Trigonal Mg3In2 from first principles

This crystal was modelled from Li3In2 (R-3m) by replacing Li by Mg.

Method
The geometry is from PBEsol (420 eV cutoff) under symmetry constraints. Values from the machine-learned potential PET-OMAD-S follow a separate relaxation.

Computing times, on virtual CPUs of a shared Intel Xeon (Granite Rapids) server
Method | k-points | One run
PBEsol | 9×9×9 | 34 s on 1 CPU
PET-OMAD-S | n/a | under 1 s on 1 CPU
One run is the wall time to compute the 5-atom cell from scratch, at fixed geometry with those k-points, plus any analysis of its bands, orbitals and charges, which differs between methods.

A machine-learned potential finds that this structure, once disturbed, distorts and gains at least 42 meV per atom. The plasma energy is the unscreened one, from the bands' slopes on the Fermi surface, which was sampled on a fine grid of its own, and not on the k-mesh. It is not the plasmon's energy, which is shifted by transitions between bands. Among metals that have been measured, Drude fits to optical data mostly come within 10% of such values for simple and noble metals. They are up to about 40% lower for transition metals and their compounds, and lower still for strongly correlated ones. The mean over directions is a root mean square. The product ρλ of resistivity and mean free path follows from the Fermi surface alone, which was sampled on a fine grid of its own, and not on the k-mesh. It assumes one mean free path λ for all electrons, and gives neither ρ nor λ by itself. The smaller it is, the less resistivity a thin film's or wire's surfaces add. As a guide to real films it is rough: among metals that have been measured, fits to resistivity against thickness match it for some, and are larger for most, at times tenfold. The mean over directions is a harmonic one.

Structure
The crystal is trigonal (R-3m). Its primitive cell in extended XYZ format, in Å:
5
Lattice="2.5538 1.4745 5.1064 -2.5538 1.4745 5.1064 0 -2.9489 5.1064" pbc="T T T"
Mg 0 0 9.202
Mg 0 0 6.117
Mg 0 0 0
In 0 0 3.135
In 0 0 12.184

Stability
At 0 K, PBEsol finds almost no stiffness against one strain.

Properties
Property | PBEsol | PET-OMAD-S
Formation energy (eV/atom) | −0.028 | −0.036
Volume per atom (Å³) | 23.07 | 22.96
Drude plasma energy (mean over directions), in eV | 8.67 | n/a
Resistivity times mean free path, ρλ (mean over directions), in 10⁻¹⁶ Ω m² | 8.26 | n/a

It has no band gap in PBEsol, and the states at the Fermi level are mainly In p and Mg s.